Relaxed structures: Hf2VPt

Films of Hf2VPt with (110) faces were cut to different thicknesses. Each has the bulk's composition, and bare surfaces. The in-plane lattice was held at the bulk's, and all atoms relaxed.

The (110) surface of Hf2VPt (P4/mmm), 4.6 Å film, relaxed in r2SCAN (VASP):
8
Lattice="6.5197 0 0 0 4.6473 0 0 0 15.309" pbc="T T F"
Hf 1.704 2.324 6.379
Hf 4.816 2.324 6.379
Pt 3.26 0 6.715
V 0 0 7.007
V 0 2.324 8.302
Pt 3.26 2.324 8.594
Hf 1.704 0 8.93
Hf 4.816 0 8.93

The (110) surface of Hf2VPt (P4/mmm), 4.6 Å film, relaxed in PBEsol (GPAW):
8
Lattice="6.4732 0 0 0 4.6284 0 0 0 15.309" pbc="T T F"
Hf 1.68 2.314 6.376
Hf 4.794 2.314 6.376
Pt 3.237 0 6.721
V 0 0 6.995
V 0 2.314 8.314
Pt 3.237 2.314 8.588
Hf 1.68 0 8.933
Hf 4.794 0 8.933

The (110) surface of Hf2VPt (P4/mmm), 6.9 Å film, spin-polarized, relaxed in r2SCAN (VASP):
12
Lattice="6.5197 0 0 0 4.6473 0 0 0 17.6179" pbc="T T F"
V 0 0 6.543
Hf 1.646 2.324 6.46
Hf 4.874 2.324 6.46
Pt 3.26 0 6.618
Hf 1.62 0 8.809
Hf 4.9 0 8.809
V 0 2.324 8.809
Pt 3.26 2.324 8.809
Pt 3.26 0 11
V 0 0 11.075
Hf 1.646 2.324 11.158
Hf 4.874 2.324 11.158

The (110) surface of Hf2VPt (P4/mmm), 6.9 Å film, spin-polarized, relaxed in PBEsol (GPAW) (doubtful):
12
Lattice="6.4732 0 0 0 4.6284 0 0 0 17.6179" pbc="T T F"
Hf 1.612 2.314 6.495
Hf 4.861 2.314 6.495
V 0 0 6.649
Pt 3.237 0 6.608
Hf 1.61 0 8.809
Hf 4.863 0 8.809
V 0 2.314 8.809
Pt 3.237 2.314 8.809
V 0 0 10.968
Pt 3.237 0 11.01
Hf 1.612 2.314 11.123
Hf 4.861 2.314 11.123

The (110) surface of Hf2VPt (P4/mmm), 9.2 Å film, spin-polarized, relaxed in r2SCAN (VASP):
16
Lattice="6.5197 0 0 0 4.6473 0 0 0 19.9269" pbc="T T F"
Hf 1.648 2.324 6.436
Hf 4.872 2.324 6.436
V 0 0 6.535
Pt 3.26 0 6.589
V 0 2.324 8.667
Hf 1.605 0 8.781
Hf 4.914 0 8.781
Pt 3.26 2.324 8.759
Hf 1.605 2.324 11.146
Hf 4.914 2.324 11.146
Pt 3.26 0 11.168
V 0 0 11.26
Pt 3.26 2.324 13.338
V 0 2.324 13.392
Hf 1.648 0 13.491
Hf 4.872 0 13.491

The (110) surface of Hf2VPt (P4/mmm), 9.2 Å film, spin-polarized, relaxed in PBEsol (GPAW):
16
Lattice="6.4732 0 0 0 4.6284 0 0 0 19.9269" pbc="T T F"
Hf 1.608 2.314 6.441
Hf 4.865 2.314 6.441
Pt 3.237 0 6.642
V 0 0 6.774
V 0 2.314 8.635
Pt 3.237 2.314 8.695
Hf 1.61 0 8.854
Hf 4.863 0 8.854
Hf 1.61 2.314 11.073
Hf 4.863 2.314 11.073
Pt 3.237 0 11.231
V 0 0 11.292
V 0 2.314 13.153
Pt 3.237 2.314 13.285
Hf 1.608 0 13.486
Hf 4.865 0 13.486
